Trigonal LiTi2IO6 from first principles

This crystal was derived from LiNi2IO6 (R3) by replacing Ni by Ti.

HSE06: hybrid DFT (our DFT code), gave the structure
r2SCAN: meta-GGA DFT (our DFT code), relaxed for itself
RPA@r2SCAN: random-phase approximation (VASP), at the HSE06 geometry

Computing times, on virtual CPUs of a shared AMD EPYC server
Method | k-points | One run
HSE06 (our DFT code) | 3×3×3 | 50 s on 1 CPU
r2SCAN (our DFT code) | 8×8×8 | 1.8 min on 1 CPU
r2SCAN+rVV10 (our DFT code) | 8×8×8 | 62 s on 1 CPU
RPA@r2SCAN (VASP) | n/a | not given
One run is the wall time to compute the 10-atom cell from scratch, at fixed geometry with those k-points, plus any analysis of its bands, orbitals and charges, which differs between methods. Semilocal runs correct the energies, forces and stresses of HSE06 (our DFT code) for a coarse k-mesh, and a single run's time leaves them out. The RPA's time for a cell covers about twenty starts of its program, on the primitive cell and several k-meshes, which count as one run.

An atom moved by 0.9 Å as the cell relaxed, so its bonds may not be those that it was built with. A machine-learned potential finds that this structure, once disturbed, distorts and gains at least 44 meV per atom. Spin-orbit coupling is left out of the properties listed below, though the crystal holds I. The formation energy's elemental references include the I2 molecule. The RPA's numerical error is about 5 meV per atom in a crystal with a clear gap and 15 in one without (40 in a magnetic metal), or at times three times that, so it doesn't resolve smaller differences. The HSE06 k-mesh is coarse, which can put its gap about 0.05 eV off.

The crystal is trigonal (R3). Its primitive cell in fractional coordinates:
a, b, c = 5.6, 5.6, 5.6 Å; α, β, γ = 55.52°, 55.52°, 55.52°
Li 0.9828 0.9828 0.9828
O 0.1395 0.5474 0.9309
O 0.5474 0.9309 0.1395
O 0.9309 0.1395 0.5474
O 0.422 0.0348 0.6464
O 0.0348 0.6464 0.422
O 0.6464 0.422 0.0348
Ti 0.766 0.766 0.766
Ti 0.2972 0.2972 0.2972
I 0.5352 0.5352 0.5352

Method | Band gap (eV) | Formation energy (eV/atom) | Volume per atom (Å³) | Harmonic-mean electron mass (m_e)
HSE06 | 1.46 | −2.022 | 11.13 | n/a
r2SCAN | 0.62 | −2.175 | 11.25 | 1.198
RPA@r2SCAN | n/a | −2.109 | n/a | n/a

In HSE06 the gap is nearly direct.

At 0 K, HSE06 finds it unstable, with imaginary vibration at the zone centre (down to 89i cm⁻¹), though PBEsol in our DFT code finds no imaginary vibration at the zone centre.